Relaxed structures: AlSb

Films of AlSb with (110) faces were cut to different thicknesses. Each has the bulk's composition, and bare surfaces. The in-plane lattice was held at the bulk's, and all atoms relaxed.

The (110) surface of AlSb (F-43m), 6.5 Å film, relaxed in PBEsol:
6
Lattice="6.1572 0 0 0 4.3538 0 0 0 17.3621" pbc="T T F"
Sb 1.505 0 6.248
Al 2.816 2.177 6.996
Al 0.33 0 8.681
Sb 4.881 2.177 8.681
Al 2.816 2.177 10.366
Sb 1.505 0 11.114
